Relaxed structures: TaSe2

One point defect at a time was put into TaSe2: Ta vacancy (site 1 of 2); Ta vacancy (site 2 of 2). The perfect cell has 36 atoms. Its lattice was held, and the atoms relaxed.

A neutral Ta vacancy (site 1 of 2) in TaSe2 (P63/mmc), 36-atom cell, relaxed in r2SCAN+D3(BJ) (VASP):
{"group": "P-31m", "cell": {"a": 6.01, "c": 25.192}, "sites": [["Se", "6k", 0, 0.3283, 0.9386], ["Se", "6k", 0, 0.3333, 0.3132], ["Se", "6k", 0, 0.3333, 0.5651], ["Se", "6k", 0, 0.3338, 0.1819], ["Ta", "1b", 0, 0, 0.5], ["Ta", "2c", "1/3", "2/3", 0], ["Ta", "2d", "1/3", "2/3", 0.5], ["Ta", "2e", 0, 0, 0.2472], ["Ta", "4h", "1/3", "2/3", 0.2473]]}

A neutral Ta vacancy (site 1 of 2) in TaSe2 (P63/mmc), 36-atom cell, relaxed in PBE+D3(BJ) (VASP):
{"group": "P-31m", "cell": {"a": 5.945, "c": 24.554}, "sites": [["Se", "6k", 0, 0.32, 0.9368], ["Se", "6k", 0, 0.3332, 0.3153], ["Se", "6k", 0, 0.3333, 0.5683], ["Se", "6k", 0, 0.3344, 0.1785], ["Ta", "1b", 0, 0, 0.5], ["Ta", "2c", "1/3", "2/3", 0], ["Ta", "2d", "1/3", "2/3", 0.5], ["Ta", "2e", 0, 0, 0.2466], ["Ta", "4h", "1/3", "2/3", 0.2468]]}

A neutral Ta vacancy (site 2 of 2) in TaSe2 (P63/mmc), 36-atom cell, relaxed in r2SCAN+D3(BJ) (VASP):
{"group": "P-62m", "cell": {"a": 6.01, "c": 25.192}, "sites": [["Se", "6i", 0, 0.3333, 0.0656], ["Se", "6i", 0, 0.3346, 0.3182], ["Se", "6i", 0, 0.6623, 0.4362], ["Se", "6i", 0, 0.6671, 0.1878], ["Ta", "1a", 0, 0, 0], ["Ta", "2c", "1/3", "2/3", 0], ["Ta", "2d", "1/3", "2/3", 0.5], ["Ta", "2e", 0, 0, 0.2534], ["Ta", "4h", "1/3", "2/3", 0.2529]]}

A neutral Ta vacancy (site 2 of 2) in TaSe2 (P63/mmc), 36-atom cell, relaxed in PBE+D3(BJ) (VASP):
{"group": "P-62m", "cell": {"a": 5.945, "c": 24.554}, "sites": [["Se", "6i", 0, 0.3333, 0.0683], ["Se", "6i", 0, 0.3354, 0.3215], ["Se", "6i", 0, 0.6674, 0.1848], ["Se", "6i", 0, 0.6695, 0.4341], ["Ta", "1a", 0, 0, 0], ["Ta", "2c", "1/3", "2/3", 0], ["Ta", "2d", "1/3", "2/3", 0.5], ["Ta", "2e", 0, 0, 0.2536], ["Ta", "4h", "1/3", "2/3", 0.2529]]}
